Relaxed structures: BiSbSe2Te

Sheets with different numbers of (0001) layers were taken from layered BiSbSe2Te, stacked as in the bulk. Each sheet stands free in vacuum, and its atoms and in-plane lattice relaxed.

BiSbSe2Te (R3m), relaxed in r2SCAN+D3(BJ) (our DFT code):
{"group": "R3m", "cell": {"a": 4.174, "c": 29.618}, "sites": [["Bi", "3a", 0, 0, 0.4037], ["Sb", "3a", 0, 0, 0.596], ["Se", "3a", 0, 0, 0.2135], ["Se", "3a", 0, 0, 0.7891], ["Te", "3a", 0, 0, 0.9977]]}

BiSbSe2Te (R3m), relaxed in rVV10 (our DFT code):
{"group": "R3m", "cell": {"a": 4.276, "c": 29.327}, "sites": [["Bi", "3a", 0, 0, 0.4057], ["Sb", "3a", 0, 0, 0.5939], ["Se", "3a", 0, 0, 0.21], ["Se", "3a", 0, 0, 0.7924], ["Te", "3a", 0, 0, 0.998]]}

BiSbSe2Te (R3m), relaxed in PBEsol+D3(BJ) (GPAW):
{"group": "R3m", "cell": {"a": 4.104, "c": 27.987}, "sites": [["Bi", "3a", 0, 0, 0.5937], ["Sb", "3a", 0, 0, 0.4068], ["Se", "3a", 0, 0, 0.204], ["Se", "3a", 0, 0, 0.7929], ["Te", "3a", 0, 0, 0.0026]]}

BiSbSe2Te (R3m), relaxed in r2SCAN+rVV10 (VASP):
{"group": "R3m", "cell": {"a": 4.181, "c": 29.648}, "sites": [["Bi", "3a", 0, 0, 0.4037], ["Sb", "3a", 0, 0, 0.5959], ["Se", "3a", 0, 0, 0.2134], ["Se", "3a", 0, 0, 0.7892], ["Te", "3a", 0, 0, 0.9978]]}

A sheet of BiSbSe2Te (R3m), 1 layer, relaxed in r2SCAN+D3(BJ) (our DFT code):
5
Lattice="4.1555 0 0 -2.0778 3.5988 0 0 0 20.304" pbc="T T F"
Se 0 2.399 6.546
Sb 2.078 1.2 8.01
Te 0 0 10.049
Bi 0 2.399 12.214
Se 2.078 1.2 13.762

A sheet of BiSbSe2Te (R3m), 1 layer, relaxed in rVV10 (our DFT code):
5
Lattice="4.2362 0 0 -2.1181 3.6687 0 0 0 20.304" pbc="T T F"
Se 0 2.446 6.473
Sb 2.118 1.223 7.965
Te 0 0 10.056
Bi 0 2.446 12.256
Se 2.118 1.223 13.831

A sheet of BiSbSe2Te (R3m), 1 layer, relaxed in PBEsol+D3(BJ) (GPAW):
5
Lattice="4.068 0 0 -2.034 3.523 0 0 0 20.304" pbc="T T F"
Se 0 2.349 6.55
Sb 2.034 1.174 8.037
Te 0 0 10.044
Bi 0 2.349 12.184
Se 2.034 1.174 13.766

A sheet of BiSbSe2Te (R3m), 1 layer, relaxed in r2SCAN+rVV10 (VASP):
5
Lattice="4.1575 0 0 -2.0787 3.6005 0 0 0 20.304" pbc="T T F"
Se 0 2.4 6.541
Sb 2.079 1.2 8.008
Te 0 0 10.05
Bi 0 2.4 12.216
Se 2.079 1.2 13.768

A sheet of BiSbSe2Te (R3m), 2 layers, relaxed in r2SCAN+D3(BJ) (our DFT code):
10
Lattice="4.1641 0 0 -2.0821 3.6062 0 0 0 30.098" pbc="T T F"
Se 0 2.404 6.495
Sb 2.082 1.202 7.951
Te 0 0 9.989
Bi 0 2.404 12.144
Se 2.082 1.202 13.693
Se 0 0 16.41
Sb 0 2.404 17.873
Te 2.082 1.202 19.903
Bi 0 0 22.067
Se 0 2.404 23.608

A sheet of BiSbSe2Te (R3m), 2 layers, relaxed in rVV10 (our DFT code):
10
Lattice="4.255 0 0 -2.1275 3.6849 0 0 0 30.098" pbc="T T F"
Se 0 2.457 6.474
Sb 2.128 1.228 7.949
Te 0 0 10.039
Bi 0 2.457 12.223
Se 2.128 1.228 13.805
Se 0 0 16.291
Sb 0 2.457 17.79
Te 2.128 1.228 19.868
Bi 0 0 22.068
Se 0 2.457 23.627

A sheet of BiSbSe2Te (R3m), 2 layers, relaxed in PBEsol+D3(BJ) (GPAW):
10
Lattice="4.0839 0 0 -2.042 3.5368 0 0 0 30.098" pbc="T T F"
Se 0 2.358 6.769
Sb 2.042 1.179 8.24
Te 0 0 10.248
Bi 0 2.358 12.367
Se 2.042 1.179 13.959
Se 0 0 16.151
Sb 0 2.358 17.647
Te 2.042 1.179 19.635
Bi 0 0 21.775
Se 0 2.358 23.343

A sheet of BiSbSe2Te (R3m), 2 layers, relaxed in r2SCAN+rVV10 (VASP):
10
Lattice="4.1676 0 0 -2.0838 3.6092 0 0 0 30.098" pbc="T T F"
Se 0 2.406 6.479
Sb 2.084 1.203 7.937
Te 0 0 9.978
Bi 0 2.406 12.136
Se 2.084 1.203 13.692
Se 0 0 16.41
Sb 0 2.406 17.881
Te 2.084 1.203 19.916
Bi 0 0 22.08
Se 0 2.406 23.624
